TaNbP4 (Cm)

The starting structure is that of NbP2 (C2/m), with half of the Nb replaced by Ta in one ordered arrangement.

Structure relaxed by PBE in the program GPAW. Relaxed separately: the machine-learned potential PET-OMat-S.

Computing times, on virtual CPUs of a shared server
Method | k-points | One run
PBE (GPAW) | 8×8×4 | 2.4 min on 2 CPUs
PET-OMat-S | n/a | under 1 s on 1 CPU
One run is the wall time to compute the 6-atom cell from scratch, at fixed geometry with those k-points, plus any analysis of its bands, orbitals and charges, which differs between methods.

The formation energy's elemental references include orthorhombic P.

The crystal is monoclinic (Cm). Its primitive cell in fractional coordinates:
a, b, c = 4.743, 4.743, 7.552 Å; α, β, γ = 117.17°, 117.17°, 40.55°
P 0.5965 0.5965 0.8991
P 0.4037 0.4037 0.1011
P 0.1338 0.1338 0.5257
P 0.8664 0.8664 0.4744
Nb 0.1598 0.1598 0.2001
Ta 0.8399 0.8399 0.7996

Property | PBE | PET-OMat-S
Formation energy (eV/atom) | −0.726 | −0.627
Volume per atom (Å³) | 16.08 | 16.21
Bulk modulus (GPa) | 159 | 139
Highest TO phonon at Γ (cm⁻¹) | 435 | 388

It has no band gap in PBE.

At 0 K, PBE finds no imaginary vibration at the zone centre.